Relaxed structures: Ge2STe

Films of Ge2STe with (010) faces were cut to different thicknesses. Each has the bulk's composition, and bare surfaces. Indices refer to the conventional cell of the ordered crystal (Cm). On the hexagonal axes of the simpler crystal in which S and Ge aren't told apart, (010) is of the type {11-20}. The in-plane lattice was held at the bulk's, and all atoms relaxed.

The (010) surface of Ge2STe (Cm), 4.0 Å film, relaxed in PBEsol (GPAW):
8
Lattice="6.7963 0.0021 0 -2.3491 6.6903 0 0 0 14.988" pbc="T T F"
Te 3.407 4.9 6.385
Ge -1.131 3.266 6.69
S 1.187 1.472 6.832
Ge 0.865 6.67 6.769
Ge 2.039 3.325 8.219
S 0.012 4.817 8.156
Ge -2.306 6.611 8.298
Te 4.581 1.555 8.603

The (010) surface of Ge2STe (Cm), 9.9 Å film, relaxed in PBEsol (GPAW):
20
Lattice="6.7963 0.0021 0 -2.3491 6.6903 0 0 0 20.9521" pbc="T T F"
Te 3.407 4.829 6.408
S 1.229 1.351 6.746
Ge -1.101 3.507 6.679
Ge 0.698 6.627 6.667
Ge 2.139 3.224 8.333
Te 4.593 1.566 8.432
S -0.015 4.919 8.42
Ge -2.227 6.585 8.396
Ge 3.099 0.047 10.476
S 1.23 1.362 10.476
Ge -1.158 3.441 10.476
Te 3.368 4.786 10.476
Te 4.593 1.566 12.52
S -0.015 4.919 12.532
Ge 2.139 3.224 12.619
Ge -2.227 6.585 12.556
S 1.229 1.351 14.206
Ge -1.101 3.507 14.273
Ge 0.698 6.627 14.285
Te 3.407 4.829 14.544
